Relaxed structures: HfWO5

Hydrostatic pressure was applied to HfWO5. The atoms and the lattice relaxed at each pressure.

HfWO5 (I4mm), at 2.5 GPa, relaxed in PBE (VASP):
{"group": "I4mm", "cell": {"a": 5.308, "c": 9.539}, "sites": [["Hf", "2a", 0, 0, 0.8008], ["O", "2a", 0, 0, 0.0079], ["O", "8c", 0.2407, 0.2407, 0.2482], ["W", "2a", 0, 0, 0.1986]]}

HfWO5 (I4mm), at 5 GPa, relaxed in PBE (VASP):
{"group": "I4mm", "cell": {"a": 5.3, "c": 9.389}, "sites": [["Hf", "2a", 0, 0, 0.7984], ["O", "2a", 0, 0, 0.0069], ["O", "8c", 0.2406, 0.2406, 0.2488], ["W", "2a", 0, 0, 0.1995]]}

HfWO5 (I4mm), at 10 GPa, relaxed in PBE (VASP):
{"group": "I4mm", "cell": {"a": 5.309, "c": 8.947}, "sites": [["Hf", "2a", 0, 0, 0.7878], ["O", "2a", 0, 0, 0.0028], ["O", "8c", 0.2394, 0.2394, 0.2518], ["W", "2a", 0, 0, 0.2024]]}
